Relaxed structures: InAlN2

In InAlN2, every N atom was replaced by P or Sb. Each began in the structure of InAlN2, and the atoms and the lattice relaxed within its symmetry.

InAlN2 (P3m1), relaxed in PBEsol (our DFT code):
{"group": "P3m1", "cell": {"a": 3.312, "c": 16.299}, "sites": [["Al", "1a", 0, 0, 0.4925], ["Al", "1a", 0, 0, 0.8264], ["Al", "1c", "2/3", "1/3", 0.3436], ["In", "1a", 0, 0, 0.177], ["In", "1c", "2/3", "1/3", 0.6594], ["In", "1c", "2/3", "1/3", 0.9931], ["N", "1a", 0, 0, 0.0457], ["N", "1a", 0, 0, 0.3771], ["N", "1a", 0, 0, 0.7116], ["N", "1c", "2/3", "1/3", 0.2289], ["N", "1c", "2/3", "1/3", 0.5256], ["N", "1c", "2/3", "1/3", 0.8592]]}

InAlP2 (P3m1), relaxed in PBEsol (our DFT code):
{"group": "P3m1", "cell": {"a": 4.0, "c": 19.764}, "sites": [["Al", "1a", 0, 0, 0.4961], ["Al", "1a", 0, 0, 0.8298], ["Al", "1c", "2/3", "1/3", 0.339], ["In", "1a", 0, 0, 0.1712], ["In", "1c", "2/3", "1/3", 0.6617], ["In", "1c", "2/3", "1/3", 0.9951], ["P", "1a", 0, 0, 0.0431], ["P", "1a", 0, 0, 0.3757], ["P", "1a", 0, 0, 0.71], ["P", "1c", "2/3", "1/3", 0.2193], ["P", "1c", "2/3", "1/3", 0.5328], ["P", "1c", "2/3", "1/3", 0.8661]]}

InAlSb2 (P3m1), relaxed in PBEsol (our DFT code):
{"group": "P3m1", "cell": {"a": 4.466, "c": 22.075}, "sites": [["Al", "1a", 0, 0, 0.4971], ["Al", "1a", 0, 0, 0.8305], ["Al", "1c", "2/3", "1/3", 0.3375], ["In", "1a", 0, 0, 0.1697], ["In", "1c", "2/3", "1/3", 0.6625], ["In", "1c", "2/3", "1/3", 0.9958], ["Sb", "1a", 0, 0, 0.0425], ["Sb", "1a", 0, 0, 0.3756], ["Sb", "1a", 0, 0, 0.7096], ["Sb", "1c", "2/3", "1/3", 0.2166], ["Sb", "1c", "2/3", "1/3", 0.5347], ["Sb", "1c", "2/3", "1/3", 0.8679]]}

InAlSb2 (P3m1), relaxed in PBE (Quantum ESPRESSO):
{"group": "P3m1", "cell": {"a": 4.525, "c": 22.385}, "sites": [["Al", "1a", 0, 0, 0.4968], ["Al", "1a", 0, 0, 0.8302], ["Al", "1c", "2/3", "1/3", 0.3378], ["In", "1a", 0, 0, 0.1702], ["In", "1c", "2/3", "1/3", 0.6624], ["In", "1c", "2/3", "1/3", 0.9957], ["Sb", "1a", 0, 0, 0.0426], ["Sb", "1a", 0, 0, 0.3757], ["Sb", "1a", 0, 0, 0.7096], ["Sb", "1c", "2/3", "1/3", 0.2173], ["Sb", "1c", "2/3", "1/3", 0.5343], ["Sb", "1c", "2/3", "1/3", 0.8674]]}

InAlSb2 (P3m1), relaxed in r2SCAN (our DFT code):
{"group": "P3m1", "cell": {"a": 4.485, "c": 22.206}, "sites": [["Al", "1a", 0, 0, 0.4969], ["Al", "1a", 0, 0, 0.8304], ["Al", "1c", "2/3", "1/3", 0.3373], ["In", "1a", 0, 0, 0.1698], ["In", "1c", "2/3", "1/3", 0.6625], ["In", "1c", "2/3", "1/3", 0.9958], ["Sb", "1a", 0, 0, 0.0426], ["Sb", "1a", 0, 0, 0.3756], ["Sb", "1a", 0, 0, 0.7097], ["Sb", "1c", "2/3", "1/3", 0.2168], ["Sb", "1c", "2/3", "1/3", 0.5347], ["Sb", "1c", "2/3", "1/3", 0.8679]]}
